La2FeMoCu2Al10 (C2)

La2FeMoCu2Al10 was modelled from LaFeCuAl5 (Imm2) by replacing 50% of the Fe by Mo in an ordered pattern.

Structure relaxed by PBEsol in our DFT code. Also run on that structure: the hybrid HSE06 (our DFT code). Relaxed separately: the machine-learned potential SevenNet-l3i5.

Computing times, on virtual CPUs of a shared Intel Xeon server
Method | k-points | One run
PBEsol (our DFT code) | 5×5×4 | 3.7 min on 2 CPUs
r2SCAN (VASP) | 5×5×4 | not given
MGGAC (VASP) | 5×5×4 | not given
HSE06 (our DFT code) | 5×5×4 | 8.5 min on 8 CPUs
SevenNet-l3i5 | n/a | under 1 s on 1 CPU
One run is the wall time to compute the 16-atom cell from scratch, at fixed geometry with those k-points, plus any analysis of its bands, orbitals and charges, which differs between methods.

HSE06 tends to make a metal's bands too wide and its moments too large, so a GGA is often nearer to measurement. The spins were started parallel, and another order may lie lower.

data_La2FeMoCu2Al10
_symmetry_space_group_name_H-M 'C2'
_symmetry_Int_Tables_number 5
_cell_length_a 8.304
_cell_length_b 9.717
_cell_length_c 7.979
_cell_angle_alpha 90
_cell_angle_beta 118.63
_cell_angle_gamma 90
loop_
_atom_site_label
_atom_site_fract_x
_atom_site_fract_y
_atom_site_fract_z
Al1 0 0.5002 0.5
Al2 0 0.4993 0
Al3 0.1856 0.339 0.3353
Al4 0.3141 0.8421 0.1506
Al5 0.3237 0.1518 0.6643
Al6 0.3038 0.1551 0.1495
Mo1 0 0.2462 0.5
Fe1 0 0.2617 0
Cu1 0 0.744 0.5
Cu2 0 0.7468 0
La1 0.0043 0.998 0.251

Property | Method and value
Formation energy (eV/atom) | PBEsol gives −0.293, SevenNet-l3i5 gives −0.379
Spin moment per atom (μB) | PBEsol gives 0.03, HSE06 gives 0.14
Volume per atom (Å³) | PBEsol gives 17.66, SevenNet-l3i5 gives 18.22
Bulk modulus (GPa) | SevenNet-l3i5 gives 88

It has no band gap in PBEsol. It has none in HSE06 either. With 7×7×6 k-points in place of 5×5×4, PBEsol gives a spin moment per atom of 0.00 μB.

At 0 K, SevenNet-l3i5 finds no imaginary vibration in a supercell of 64 atoms. Its PBEsol energy of mixing from LaFeCuAl5 and LaMoCuAl5 in the Imm2 structure is +14 meV/atom.